Computed properties of Hg3Pb2I3Br (Cm)

This crystal was modelled from Hg3Pb2I4 (C2/m) by replacing 25% of the I by Br in an ordered pattern.

We optimised the atoms and lattice with plane-wave rVV10 in the DFT code, keeping the symmetry. We then ran the hybrid HSE06 on the result.

Computing times, on virtual CPUs of a shared Intel Xeon server
Method | k-points | One run
rVV10 | 7×4×7 | 2.7 min on 2 CPUs
HSE06 | 4×2×4 | 2.6 min on 2 CPUs
HSE12s+SOC | 4×2×4 | 6.7 min on 8 CPUs
One run is the wall time to compute the 9-atom cell from scratch, at fixed geometry with those k-points, plus any analysis of its bands, orbitals and charges, which differs between methods.

Spin-orbit coupling is left out of the properties listed below, though the crystal holds Hg, I and Pb. The formation energy's elemental references include the Br2 molecule and the I2 molecule. The geometry comes from the rVV10 functional, which tends to make lattice constants too large, by up to about 3%.

The crystal is monoclinic (Cm). Its primitive cell in POSCAR format:
Hg3Pb2I3Br
1.0
0 4.5585 0
-0.955 0 7.8706
9.5736 -2.2792 0.0088
Br I Hg Pb
1 3 3 2
Direct
0.1529 0.5358 0.3057
0.8569 0.4748 0.7138
0.3392 0.9269 0.6785
0.6544 0.0804 0.3089
0.9954 0.9883 0.9908
0.515 0.6964 0.0301
0.4931 0.2931 0.9862
0.258 0.2661 0.516
0.735 0.7384 0.47

At 0 K, rVV10 finds no imaginary vibration at the zone centre.

Band gap (eV): rVV10 gives 0.02, HSE06 gives 0.25
Formation energy (eV/atom): rVV10 gives −0.644
Volume per atom (Å³): rVV10 gives 38.17